Cubic HfNbZn2 from first principles

HfNbZn2 was built from HfTiZn2 (Fm-3m) by replacing Ti by Nb.

Structure relaxed by r2SCAN in our DFT code. Relaxed separately: the hybrid HSE06 (our DFT code).

Computing times, on virtual CPUs of a shared AMD EPYC server
Method | k-points | One run
r2SCAN (our DFT code) | 11×11×11 | 22 s on 1 CPU
rSCAN (GPAW) | 11×11×11 | not given
HSE06 (our DFT code) | 9×9×9 | 28 s on 6 CPUs
PBEsol+DMFT (w2dynamics) | 16×16×16 | not given
One run is the wall time to compute the 4-atom cell from scratch, at fixed geometry with those k-points, plus any analysis of its bands, orbitals and charges, which differs between methods. DMFT's k-points and times are for primitive cells, which can have fewer atoms, and one run covers its bands and all the iterations of its loop.

A machine-learned potential finds that this structure, once disturbed, distorts and gains at least 88 meV per atom. The plasma energy is the unscreened one, from the bands' slopes on the Fermi surface, which was sampled on a fine grid of its own, and not on the k-mesh. It is not the plasmon's energy, which is shifted by transitions between bands. Among metals that have been measured, Drude fits to optical data mostly come within 10% of such values for simple and noble metals. They are up to about 40% lower for transition metals and their compounds, and lower still for strongly correlated ones. Spin-orbit coupling can matter with Hf: in tests on metals with 5d elements, it lowered the plasma energy by 5% typically and 17% at most. The product ρλ of resistivity and mean free path follows from the Fermi surface alone, which was sampled on a fine grid of its own, and not on the k-mesh. It assumes one mean free path λ for all electrons, and gives neither ρ nor λ by itself. The smaller it is, the less resistivity a thin film's or wire's surfaces add. As a guide to real films it is rough: among metals that have been measured, fits to resistivity against thickness match it for some, and are larger for most, at times tenfold. Spin-orbit coupling can matter with Hf: in tests on W and Pt, it raised ρλ by 10 to 25%. HSE06 tends to make a metal's bands too wide and its moments too large, so a GGA is often nearer to measurement.

data_HfNbZn2
_symmetry_space_group_name_H-M 'Fm-3m'
_symmetry_Int_Tables_number 225
_cell_length_a 6.453
_cell_length_b 6.453
_cell_length_c 6.453
_cell_angle_alpha 90
_cell_angle_beta 90
_cell_angle_gamma 90
loop_
_atom_site_label
_atom_site_fract_x
_atom_site_fract_y
_atom_site_fract_z
Nb1 0 0 0.5
Zn1 0.25 0.25 0.25
Hf1 0 0 0

Formation energy (eV/atom): r2SCAN gives −0.064, HSE06 gives −0.014
Volume per atom (Å³): r2SCAN gives 16.79, HSE06 gives 17.02
Drude plasma energy (mean over directions), in eV: r2SCAN gives 3.79
Resistivity times mean free path, ρλ (mean over directions), in 10⁻¹⁶ Ω m²: r2SCAN gives 11.0

It has no band gap in r2SCAN, and the states at the Fermi level are mainly Nb d and Hf d. It has none in HSE06 either. Dynamical mean-field theory (PBEsol+DMFT in w2dynamics; U = 3 eV and J = 0.48 eV on Nb d) describes the paramagnet at 600 K. Such results depend on U and J. The paramagnet is a Fermi liquid. It has a mass enhancement of 1.2 and no large unscreened d moment.

At 0 K, r2SCAN finds no imaginary vibration at the zone centre, though PBEsol in our DFT code finds it unstable against strain.